Computed properties of LaLu5N6 (C2/m)

This crystal was modelled from LaY5N6 (C2/m) by replacing Y by Lu.

How was it computed?
r2SCAN: meta-GGA DFT (our DFT code), gave the structure
HSE06: hybrid DFT (VASP), at the r2SCAN geometry
PBEsol: plane-wave DFT (our DFT code), relaxed for itself

Computing times, on virtual CPUs of a shared AMD EPYC server
Method | k-points | One run
r2SCAN (our DFT code) | 7×7×6 | 2.5 min on 1 CPU
PBEsol (our DFT code) | 7×7×6 | 90 s on 1 CPU
TASK (VASP) | 7×7×6 | not given
HSE06 (VASP) | 3×3×3 | not given
One run is the wall time to compute the 12-atom cell from scratch, at fixed geometry with those k-points, plus any analysis of its bands, orbitals and charges, which differs between methods. Semilocal runs correct the energies, forces and stresses of HSE06 (VASP) for a coarse k-mesh, and a single run's time leaves them out.

The HSE06 k-mesh is coarse, which can put its gap about 0.05 eV off. The density of states is a broadened average over interpolated bands, and can be 20% or more from the value at the Fermi level itself.

Where are the atoms?
The crystal is monoclinic (C2/m). Its primitive cell in fractional coordinates:
a, b, c = 5.935, 5.935, 5.92 Å; α, β, γ = 99.61°, 99.61°, 120°
N 0.2626 0.2626 0.7426
N 0.7374 0.7374 0.2574
N 0.9143 0.566 0.7433
N 0.0857 0.434 0.2567
N 0.434 0.0857 0.2567
N 0.566 0.9143 0.7433
Lu 0.5 0.5 0.5
Lu 0.6663 0.3337 0
Lu 0.3337 0.6663 0
Lu 0.8309 0.1691 0.5
Lu 0.1691 0.8309 0.5
La 0 0 0

What does the calculation predict?
Property | Method and value
Band gap (eV) | r2SCAN gives 0.33, HSE06 gives 0.93, PBEsol gives 0.00
Formation energy (eV/atom) | r2SCAN gives −1.917, PBEsol gives −1.774
Volume per atom (Å³) | r2SCAN gives 14.19, PBEsol gives 13.87
Bulk modulus (GPa) | r2SCAN gives 172, PBEsol gives 171
Density of states within 0.4 eV of E_F (states/eV per atom) | PBEsol gives 0.08
Shear modulus (GPa) | r2SCAN gives 127, PBEsol gives 127

In r2SCAN the valence edge is mainly N p; the conduction edge is mainly Lu d and La d. r2SCAN+rVV10 in our DFT code has no result, as its electronic state failed the program's own checks.

What is known of its stability?
At 0 K, PBEsol finds it unstable, with imaginary vibration at the zone centre (down to 92i cm⁻¹).